Relaxed structures: ZrZn

In ZrZn, one Zn atom in 16 was replaced by Cu or Ga. All runs used one cell of 32 atoms, in which the atoms and the lattice relaxed.

ZrZn (Pm-3m), relaxed in r2SCAN:
{"group": "Pm-3m", "cell": {"a": 3.323}, "sites": [["Zn", "1b", 0.5, 0.5, 0.5], ["Zr", "1a", 0, 0, 0]]}

ZrZn (Pm-3m), relaxed in r2SCAN+D3(BJ)-ATM:
{"group": "Pm-3m", "cell": {"a": 3.31}, "sites": [["Zn", "1b", 0.5, 0.5, 0.5], ["Zr", "1a", 0, 0, 0]]}

Cu substituting for Zn in ZrZn (Pm-3m), 1 in 16, relaxed in r2SCAN:
{"group": "Fm-3m", "cell": {"a": 13.279}, "sites": [["Cu", "4b", 0, 0, 0.5], ["Zn", "4a", 0, 0, 0], ["Zn", "8c", 0.25, 0.25, 0.25], ["Zn", "24d", 0, 0.25, 0.25], ["Zn", "24e", 0, 0, 0.2501], ["Zr", "32f", 0.1239, 0.1239, 0.3761], ["Zr", "32f", 0.1252, 0.1252, 0.1252]]}

Cu substituting for Zn in ZrZn (Pm-3m), 1 in 16, relaxed in PBEsol:
{"group": "Fm-3m", "cell": {"a": 13.156}, "sites": [["Cu", "4b", 0, 0, 0.5], ["Zn", "4a", 0, 0, 0], ["Zn", "8c", 0.25, 0.25, 0.25], ["Zn", "24d", 0, 0.25, 0.25], ["Zn", "24e", 0, 0, 0.2499], ["Zr", "32f", 0.1238, 0.1238, 0.3762], ["Zr", "32f", 0.1253, 0.1253, 0.1253]]}

Cu substituting for Zn in ZrZn (Pm-3m), 1 in 16, relaxed in r2SCAN+D3(BJ)-ATM:
{"group": "Fm-3m", "cell": {"a": 13.227}, "sites": [["Cu", "4b", 0, 0, 0.5], ["Zn", "4a", 0, 0, 0], ["Zn", "8c", 0.25, 0.25, 0.25], ["Zn", "24d", 0, 0.25, 0.25], ["Zn", "24e", 0, 0, 0.25], ["Zr", "32f", 0.1239, 0.1239, 0.3761], ["Zr", "32f", 0.1252, 0.1252, 0.1252]]}

Ga substituting for Zn in ZrZn (Pm-3m), 1 in 16, relaxed in r2SCAN:
{"group": "Fm-3m", "cell": {"a": 13.298}, "sites": [["Ga", "4b", 0, 0, 0.5], ["Zn", "4a", 0, 0, 0], ["Zn", "8c", 0.25, 0.25, 0.25], ["Zn", "24d", 0, 0.25, 0.25], ["Zn", "24e", 0, 0, 0.2475], ["Zr", "32f", 0.1252, 0.1252, 0.3748], ["Zr", "32f", 0.1253, 0.1253, 0.1253]]}

Ga substituting for Zn in ZrZn (Pm-3m), 1 in 16, relaxed in PBEsol:
{"group": "Fm-3m", "cell": {"a": 13.176}, "sites": [["Ga", "4b", 0, 0, 0.5], ["Zn", "4a", 0, 0, 0], ["Zn", "8c", 0.25, 0.25, 0.25], ["Zn", "24d", 0, 0.25, 0.25], ["Zn", "24e", 0, 0, 0.2477], ["Zr", "32f", 0.1252, 0.1252, 0.3748], ["Zr", "32f", 0.1253, 0.1253, 0.1253]]}

Ga substituting for Zn in ZrZn (Pm-3m), 1 in 16, relaxed in r2SCAN+D3(BJ)-ATM:
{"group": "Fm-3m", "cell": {"a": 13.248}, "sites": [["Ga", "4b", 0, 0, 0.5], ["Zn", "4a", 0, 0, 0], ["Zn", "8c", 0.25, 0.25, 0.25], ["Zn", "24d", 0, 0.25, 0.25], ["Zn", "24e", 0, 0, 0.2475], ["Zr", "32f", 0.1252, 0.1252, 0.3748], ["Zr", "32f", 0.1253, 0.1253, 0.1253]]}
